Orthorhombic AgCu2MnSe4 from first principles

This crystal was derived from AgCu2MnSe4 (I-42m) by rearranging the Cu and Ag atoms into a pattern of space group Aem2.

How was it computed?
Structure relaxed by r2SCAN in the program VASP. Relaxed separately: PBEsol (Quantum ESPRESSO) and the machine-learned potential MACE-MPA-0.

Computing times, on virtual CPUs of a shared Intel Xeon server
Method | k-points | One run
r2SCAN (VASP) | 5×5×4 | not given
r2SCAN (GPAW) | 5×5×4 | 12 min on 8 CPUs
PBEsol (Quantum ESPRESSO) | 5×5×4 | not given
HSE06 (VASP) | 3×3×2 | not given
MACE-MPA-0 | n/a | under 1 s on 1 CPU
PBEsol+DMFT (w2dynamics) | 6×6×4 | not given
One run is the wall time to compute the 16-atom cell from scratch, at fixed geometry with those k-points, plus any analysis of its bands, orbitals and charges, which differs between methods. DMFT's k-points and times are for primitive cells, which can have fewer atoms, and one run covers its bands and all the iterations of its loop.

r2SCAN tends to overstate a metal's moments. The formation energy's elemental references include antiferromagnetic fcc Mn. The density of states is a broadened average over interpolated bands, and can be 20% or more from the value at the Fermi level itself. The spins were started parallel, and another order may lie lower. The k-mesh alone can make changes of about 3% in the density of states, so its trend here is hardly resolved.

Where are the atoms?
The crystal is orthorhombic, Aem2 (No. 39), with a = 8.011 Å, b = 7.883 Å, c = 11.317 Å. Its sites are Mn 4c (0.243, 1/4, 0.2507); Cu 4a (0, 0, 0.4990), 4c (0.238, 1/4, 0.7518); Ag 4b (1/2, 0, 0.0036); Se 4c (0.000, 1/4, 0.8795), 4c (0.504, 1/4, 0.3532), 8d (0.231, 0.003, 0.6311).

What does the calculation predict?
Property | r2SCAN | PBEsol | MACE-MPA-0
Formation energy (eV/atom) | −0.309 | −0.144 | −0.222
Spin moment per atom (μB) | 0.29 | 0.27 | n/a
Volume per atom (Å³) | 22.33 | 21.10 | 23.15
Bulk modulus (GPa) | n/a | n/a | 55
Density of states within 0.4 eV of E_F (states/eV per atom) | 0.68 | 0.55 | n/a

It has no band gap in r2SCAN, and the states at the Fermi level are mainly Se p and Cu d. Dynamical mean-field theory (PBEsol+DMFT in w2dynamics; U = 9.4 eV and J = 0.98 eV on Cu d; U = 6 eV and J = 0.76 eV on Mn d; a static U of 3 eV on Se p) describes the paramagnet at 600 K. Such results depend on U and J, and some true Mott insulators stay metals. The paramagnet is a metal whose carriers scatter off the localised d electrons of Mn, so no mass enhancement is given. It has unscreened d moments of up to 3.7 μB.

What is known of its stability?
At 0 K, MACE-MPA-0 finds no imaginary vibration at the zone centre. In r2SCAN another ordering, of space group Fmm2, lies 6 meV/atom lower.